Relaxed structures: Cs2PdTe2

In Cs2PdTe2, every Pd atom was replaced by Ni, Cu or Pt. Each began in the structure of Cs2PdTe2, and the atoms and the lattice relaxed within its symmetry.

Cs2PdTe2 (Immm), relaxed in PBEsol (VASP):
{"group": "Immm", "cell": {"a": 4.069, "b": 8.194, "c": 11.141}, "sites": [["Cs", "4i", 0, 0, 0.3041], ["Pd", "2b", 0, 0.5, 0.5], ["Te", "4g", 0, 0.2067, 0]]}

Cs2CuTe2 (C2/m), held on the lattice of Cs2PdTe2, relaxed in PBEsol (VASP):
{"group": "C2/m", "cell": {"a": 11.86, "b": 8.198, "c": 4.068, "beta": 110.04}, "sites": [["Cs", "4i", 0.1947, 0.5, 0.6947], ["Cu", "2c", 0, 0, 0.5], ["Te", "4g", 0, 0.2104, 0]]}
